Crystal record: Nb8Ir (I4/mmm)

Nb8Ir was derived from V8Pt (I4/mmm) by replacing Pt by Ir, then replacing V by Nb.

How was it computed?
Our DFT code relaxed the cell in r2SCAN, with our DFT code's soft PAW datasets, plane waves to 500 eV, Gaussian smearing of 0.1 eV. A copy was also relaxed with the hybrid HSE06 (our DFT code), PBEsol (our DFT code) and the machine-learned potential SevenNet-l3i5.

Computing times, on virtual CPUs of a shared AMD EPYC server
Method | k-points | One run
r2SCAN (our DFT code) | 10×10×10 | 1.8 min on 1 CPU
PBEsol (our DFT code) | 10×10×10 | 74 s on 1 CPU
SCAN+rVV10 (VASP) | 10×10×10 | not given
r2SCAN (our DFT code, second run) | 10×10×10 | 75 s on 1 CPU
HSE06 (our DFT code) | 10×10×10 | 3.4 min on 16 CPUs
SevenNet-l3i5 | n/a | under 1 s on 1 CPU
One run is the wall time to compute the 9-atom cell from scratch, at fixed geometry with those k-points, plus any analysis of its bands, orbitals and charges, which differs between methods.

HSE06 tends to make a metal's bands too wide and its moments too large, so a GGA is often nearer to measurement. The density of states is a broadened average over interpolated bands, and can be 20% or more from the value at the Fermi level itself.

Where are the atoms?
The crystal is tetragonal (I4/mmm). Its primitive cell in extended XYZ format, in Å:
9
Lattice="0 0 -3.3061 4.8774 -4.8774 -1.653 -4.8774 -4.8774 1.653" pbc="T T T"
Nb -1.6 -1.6 -1.653
Nb -3.277 -3.277 0
Nb 1.6 -1.6 -1.653
Nb 3.277 -3.277 -3.306
Nb -1.653 -4.877 -1.653
Nb 1.653 -4.877 -1.653
Nb 0 -6.531 0
Nb 0 -3.224 0
Ir 0 0 0

What does the calculation predict?
Formation energy (eV/atom): r2SCAN gives −0.206, HSE06 gives −0.232, PBEsol gives −0.184, SevenNet-l3i5 gives −0.132
Volume per atom (Å³): r2SCAN gives 17.48, HSE06 gives 17.27, PBEsol gives 17.04, SevenNet-l3i5 gives 17.95
Bulk modulus (GPa): PBEsol gives 206, SevenNet-l3i5 gives 199
Density of states at E_F (states/eV per atom): r2SCAN gives 0.84, HSE06 gives 0.70, PBEsol gives 0.82
Shear modulus (GPa): PBEsol gives 65, SevenNet-l3i5 gives 24
Debye temperature from elasticity (K): PBEsol gives 330, SevenNet-l3i5 gives 204

It has no band gap in r2SCAN, and the states at the Fermi level are mainly Nb d. It has none in HSE06 either.

What is known of its stability?
At 0 K, r2SCAN finds no imaginary vibration at the zone centre, though SevenNet-l3i5 finds a vibration that is very soft or unstable.